Relaxed structures: Hf5NbRh4

Films of Hf5NbRh4 with (110) faces were cut to different thicknesses. Each has the bulk's composition, and bare surfaces. The in-plane lattice was held at the bulk's, and all atoms relaxed.

Hf5NbRh4 (P4/mmm), relaxed in PBEsol:
{"group": "P4/mmm", "cell": {"a": 3.287, "c": 16.021}, "sites": [["Hf", "1a", 0, 0, 0], ["Hf", "2g", 0, 0, 0.1952], ["Hf", "2g", 0, 0, 0.3926], ["Nb", "1d", 0.5, 0.5, 0.5], ["Rh", "2h", 0.5, 0.5, 0.0969], ["Rh", "2h", 0.5, 0.5, 0.2888]]}

The (110) surface of Hf5NbRh4 (P4/mmm), 4.7 Å film, relaxed in r2SCAN:
20
Lattice="16.1876 0 0 0 4.6751 0 0 0 15.3254" pbc="T T F"
Hf 6.236 2.338 6.436
Hf 9.952 2.338 6.436
Hf 0 2.338 6.506
Hf 3.143 2.338 6.496
Hf 13.044 2.338 6.496
Rh 1.581 0 6.724
Rh 4.735 0 6.728
Rh 11.453 0 6.728
Rh 14.607 0 6.724
Nb 8.094 0 6.894
Nb 8.094 2.338 8.431
Rh 1.581 2.338 8.602
Rh 4.735 2.338 8.598
Rh 11.453 2.338 8.598
Rh 14.607 2.338 8.602
Hf 0 0 8.819
Hf 3.143 0 8.829
Hf 13.044 0 8.829
Hf 6.236 0 8.89
Hf 9.952 0 8.89

The (110) surface of Hf5NbRh4 (P4/mmm), 4.7 Å film, relaxed in PBEsol:
20
Lattice="16.021 0 0 0 4.648 0 0 0 15.3254" pbc="T T F"
Hf 6.201 2.324 6.434
Hf 9.82 2.324 6.434
Hf 0 2.324 6.505
Hf 3.126 2.324 6.498
Hf 12.895 2.324 6.498
Rh 1.567 0 6.731
Rh 4.695 0 6.736
Rh 11.326 0 6.736
Rh 14.454 0 6.731
Nb 8.011 0 6.891
Nb 8.011 2.324 8.434
Rh 1.567 2.324 8.594
Rh 4.695 2.324 8.59
Rh 11.326 2.324 8.59
Rh 14.454 2.324 8.594
Hf 0 0 8.82
Hf 3.126 0 8.828
Hf 12.895 0 8.828
Hf 6.201 0 8.892
Hf 9.82 0 8.892

The (110) surface of Hf5NbRh4 (P4/mmm), 7.0 Å film, relaxed in r2SCAN:
30
Lattice="16.1876 0 0 0 4.6751 0 0 0 17.6508" pbc="T T F"
Nb 8.094 0 6.537
Hf 0 2.338 6.465
Hf 3.168 2.338 6.486
Hf 6.354 2.338 6.52
Hf 9.834 2.338 6.52
Hf 13.02 2.338 6.486
Rh 1.578 0 6.705
Rh 4.738 0 6.699
Rh 11.45 0 6.699
Rh 14.609 0 6.705
Hf 0 0 8.825
Hf 3.161 0 8.825
Hf 6.344 0 8.825
Hf 9.843 0 8.825
Hf 13.027 0 8.825
Rh 1.552 2.338 8.825
Rh 4.649 2.338 8.825
Nb 8.094 2.338 8.825
Rh 11.538 2.338 8.825
Rh 14.636 2.338 8.825
Rh 1.578 0 10.946
Rh 14.609 0 10.946
Rh 4.738 0 10.952
Rh 11.45 0 10.952
Nb 8.094 0 11.114
Hf 6.354 2.338 11.131
Hf 9.834 2.338 11.131
Hf 0 2.338 11.186
Hf 3.168 2.338 11.165
Hf 13.02 2.338 11.165

The (110) surface of Hf5NbRh4 (P4/mmm), 7.0 Å film, relaxed in PBEsol:
30
Lattice="16.021 0 0 0 4.648 0 0 0 17.6508" pbc="T T F"
Hf 0 2.324 6.483
Hf 3.145 2.324 6.504
Hf 6.303 2.324 6.527
Hf 9.718 2.324 6.527
Hf 12.876 2.324 6.504
Nb 8.011 0 6.559
Rh 1.568 0 6.708
Rh 4.702 0 6.703
Rh 11.319 0 6.703
Rh 14.453 0 6.708
Hf 0 0 8.825
Hf 3.138 0 8.825
Hf 6.294 0 8.825
Hf 9.727 0 8.825
Hf 12.883 0 8.825
Rh 1.542 2.324 8.825
Rh 4.617 2.324 8.825
Nb 8.011 2.324 8.825
Rh 11.404 2.324 8.825
Rh 14.479 2.324 8.825
Rh 1.568 0 10.942
Rh 4.702 0 10.948
Rh 11.319 0 10.948
Rh 14.453 0 10.942
Nb 8.011 0 11.091
Hf 3.145 2.324 11.147
Hf 6.303 2.324 11.124
Hf 9.718 2.324 11.124
Hf 12.876 2.324 11.147
Hf 0 2.324 11.168

The (110) surface of Hf5NbRh4 (P4/mmm), 9.3 Å film, relaxed in r2SCAN:
40
Lattice="16.1876 0 0 0 4.6751 0 0 0 19.9762" pbc="T T F"
Hf 3.16 2.338 6.445
Hf 13.028 2.338 6.445
Hf 0 2.338 6.466
Hf 6.3 2.338 6.485
Hf 9.888 2.338 6.485
Rh 1.569 0 6.721
Rh 4.705 0 6.704
Rh 11.483 0 6.704
Rh 14.618 0 6.721
Nb 8.094 0 6.76
Nb 8.094 2.338 8.723
Hf 0 0 8.816
Hf 3.166 0 8.815
Hf 13.022 0 8.815
Rh 1.557 2.338 8.792
Rh 4.653 2.338 8.756
Rh 11.535 2.338 8.756
Rh 14.63 2.338 8.792
Hf 6.304 0 8.862
Hf 9.884 0 8.862
Hf 6.304 2.338 11.114
Hf 9.884 2.338 11.114
Rh 1.557 0 11.184
Rh 4.653 0 11.22
Rh 11.535 0 11.22
Rh 14.63 0 11.184
Hf 0 2.338 11.16
Hf 3.166 2.338 11.161
Hf 13.022 2.338 11.161
Nb 8.094 0 11.253
Nb 8.094 2.338 13.217
Rh 1.569 2.338 13.255
Rh 4.705 2.338 13.272
Rh 11.483 2.338 13.272
Rh 14.618 2.338 13.255
Hf 0 0 13.51
Hf 3.16 0 13.531
Hf 6.3 0 13.491
Hf 9.888 0 13.491
Hf 13.028 0 13.531

The (110) surface of Hf5NbRh4 (P4/mmm), 9.3 Å film, relaxed in PBEsol:
40
Lattice="16.021 0 0 0 4.648 0 0 0 19.9762" pbc="T T F"
Hf 0 2.324 6.491
Hf 3.137 2.324 6.466
Hf 6.257 2.324 6.507
Hf 9.764 2.324 6.507
Hf 12.884 2.324 6.466
Rh 1.559 0 6.736
Rh 4.67 0 6.716
Nb 8.011 0 6.749
Rh 11.351 0 6.716
Rh 14.462 0 6.736
Rh 4.625 2.324 8.748
Nb 8.011 2.324 8.725
Rh 11.396 2.324 8.748
Hf 0 0 8.83
Hf 3.147 0 8.83
Hf 12.874 0 8.83
Rh 1.55 2.324 8.791
Rh 14.471 2.324 8.791
Hf 6.263 0 8.866
Hf 9.758 0 8.866
Hf 0 2.324 11.147
Hf 3.147 2.324 11.146
Hf 6.263 2.324 11.11
Hf 9.758 2.324 11.11
Hf 12.874 2.324 11.146
Rh 1.55 0 11.186
Rh 4.625 0 11.228
Rh 11.396 0 11.228
Rh 14.471 0 11.186
Nb 8.011 0 11.251
Rh 1.559 2.324 13.24
Nb 8.011 2.324 13.227
Rh 14.462 2.324 13.24
Rh 4.67 2.324 13.26
Rh 11.351 2.324 13.26
Hf 0 0 13.485
Hf 3.137 0 13.51
Hf 6.257 0 13.469
Hf 9.764 0 13.469
Hf 12.884 0 13.51
